Crystal record: Mg3Au2Ag3 (P-62m)

Mg3Au2Ag3 was built from Mg3Pd2Ag3 (P-62m) by replacing Pd by Au.

How was it computed?
Our DFT code relaxed the cell in r2SCAN, with our DFT code's soft PAW datasets, plane waves to 500 eV, Gaussian smearing of 0.1 eV. A copy was also relaxed with PBEsol (our DFT code).

Computing times, on virtual CPUs of a shared AMD EPYC server
Method | k-points | One run
r2SCAN (our DFT code) | 6×6×13 | 84 s on 1 CPU
PBEsol (our DFT code) | 6×6×13 | 52 s on 1 CPU
TPSS (VASP) | 6×6×13 | not given
OFR2 (VASP) | 6×6×13 | not given
HSE06 (our DFT code) | 5×5×11 | 57 s on 6 CPUs
One run is the wall time to compute the 8-atom cell from scratch, at fixed geometry with those k-points, plus any analysis of its bands, orbitals and charges, which differs between methods.

The resistivity is only the part that phonons cause in a perfect, ordered crystal, by the Boltzmann equation with harmonic phonons and no thermal expansion. In tests, half of 74 compounds measured 1.1 to 2 times r2SCAN's value, or 1.2 to 2.1 times PBEsol's, in part from their defects. A quarter measured more, carbides often several times as much, and a few about a third less than was computed. Spin-orbit coupling is left out, and can matter with Au: in tests with Ta, W, Re, Ir and Pt, leaving it out put the resistivity 4 to 36% low. The mean over directions is the inverse of the mean conductivity, and is near a polycrystal's value.

Where are the atoms?
The crystal is hexagonal (P-62m). Its primitive cell in extended XYZ format, in Å:
8
Lattice="7.3393 0 0 -3.6697 6.3561 0 0 0 3.1067" pbc="T T T"
Mg -2.211 3.83 0
Mg 4.423 0 0
Mg 1.458 2.526 0
Au 3.67 2.119 1.553
Au 0 4.237 1.553
Ag -0.827 1.432 1.553
Ag 1.654 0 1.553
Ag 2.843 4.924 1.553

What is known of its stability?
At 0 K, r2SCAN finds no imaginary vibration in a supercell of 128 atoms, though the machine-learned potential SevenNet-0 finds it unstable, with imaginary vibration in a supercell of 32 atoms (down to 34i cm⁻¹).

What does the calculation predict?
Property | r2SCAN | PBEsol
Formation energy (eV/atom) | −0.323 | −0.330
Volume per atom (Å³) | 18.12 | 17.72
Resistivity from phonons at 300 K (mean over directions), in μΩ cm | 7.56 | 6.89
Bulk modulus (GPa) | n/a | 85

It has no band gap in r2SCAN. It has none in HSE06 either. The force field EAM has no result, as it relaxes the crystal to another structure.